Monoclinic Ca2NiAs2O8 from first principles

The starting structure is that of Sr2CuP2O8 (C2/m), with Cu replaced by Ni, P replaced by As, and Sr replaced by Ca.

VASP relaxed the atoms and the lattice in PBE+U, with PBE PAW potentials (O, Ca_pv, Ni_pv, As), a 520 eV cutoff, Gaussian smearing of 0.05 eV, U = 6.2 eV on Ni d and 4×3×3 k-points along the computed cell's own vectors. r2SCAN was run once at that geometry, with no U, from the same starting spins. The spins are collinear and spin–orbit coupling is left out, so no moment has an orbital part. An atom's moment is the part within a sphere round it, so the atoms' moments needn't add up to the cell's. In a test, such moments on V to Ni lay typically 0.2 to 0.4 μB from measured ordered moments. In a test, a search of spin orders like the one below ended with antiparallel spins for three in four known antiferromagnets, and with parallel ones for seven in eight ferromagnets.

Computing times, on virtual CPUs of a shared server
Method | k-points | Work | Runs | Total CPU time
PBE+U (VASP) | 4×3×3 | 1 cell of 26 atoms, relaxed | 8 | 75 h
r2SCAN (VASP) | 4×3×3 | 1 cell of 26 atoms, fixed geometry | 1 | 3.3 h
A total includes any relaxation, mostly from another method's geometry, and further runs for band edges, spin states, other properties or references, whose cells and meshes can differ.

A machine-learned potential finds that the relaxed structure, once disturbed, distorts and gains about 41 meV per atom or more. The PBE+U formation energy is against the pure elements, each relaxed by the same method but with no U on Ni. It includes the fitted corrections of Wang et al. (2021) that the Materials Project uses: −0.687 eV for each O and −2.541 eV for each Ni. In a test on known compounds, such values lay typically 0.05 eV per atom from measured enthalpies, and over 0.18 in one case of ten. It doesn't show whether the crystal is stable against other compounds.

The crystal is monoclinic (C2/m). Its 26-atom cell in POSCAR format:
Ca2NiAs2O8
1.0
-5.7697 2.6735 0.3517
-3.5173 -2.6735 -5.8954
-2.2524 -5.347 6.2471
O Ca Ni As
16 4 2 4
Direct
0.1972 0.5238 0.0826
0.5569 0.7221 0.1633
0.8028 0.4762 0.9174
0.4431 0.2779 0.8367
0.0202 0.6123 0.704
0.3424 0.5397 0.4014
0.6576 0.4603 0.5986
0.9798 0.3877 0.296
0.6972 0.0238 0.5826
0.0569 0.2221 0.6633
0.3028 0.9762 0.4174
0.9431 0.7779 0.3367
0.5202 0.1123 0.204
0.8424 0.0397 0.9014
0.1576 0.9603 0.0986
0.4798 0.8877 0.796
0.8854 0.7976 0.0439
0.1146 0.2024 0.9561
0.3854 0.2976 0.5439
0.6146 0.7024 0.4561
0.5 0.5 0
0 0 0.5
0.8749 0.4498 0.7126
0.1251 0.5502 0.2874
0.3749 0.9498 0.2126
0.6251 0.0502 0.7874

Spin moments in μB, in the same order of atoms:
PBE+U: 0.02 0.02 0.02 0.02 0.00 0.00 0.00 0.00 −0.02 −0.02 −0.02 −0.02 0.00 0.00 0.00 0.00 0.00 0.00 0.00 0.00 1.80 −1.80 0.00 0.00 0.00 0.00
r2SCAN: 0.06 0.06 0.06 0.06 0.00 0.00 0.00 0.00 −0.06 −0.06 −0.06 −0.06 0.00 0.00 0.00 0.00 0.00 0.00 0.00 0.00 1.68 −1.68 0.00 0.00 0.00 0.00

Property | Method and value
Net spin moment of the 26-atom cell | PBE+U gives 0.00 μB, r2SCAN gives 0.00 μB
Formation energy | PBE+U gives −2.262 eV/atom
Volume | PBE+U gives 14.50 Å³ per atom

In PBE+U the state given has antiparallel spins that cancel, and a gap at the computed k-points. Its spins started with sizes of 3 μB on Ni. The cell was doubled to hold this order. The crystal was first relaxed from a start with parallel spins, and one other pattern of signs was then tried at that geometry. That lay 4 meV per atom of Ni below the first state, so it was relaxed in its turn and is the one given. The first had parallel spins, with a net moment of 4.00 μB for this cell. So small a difference leaves the true order open. The relaxation kept the symmetry of the atoms and their starting spins. Any distortions of under 0.02 Å were then averaged out.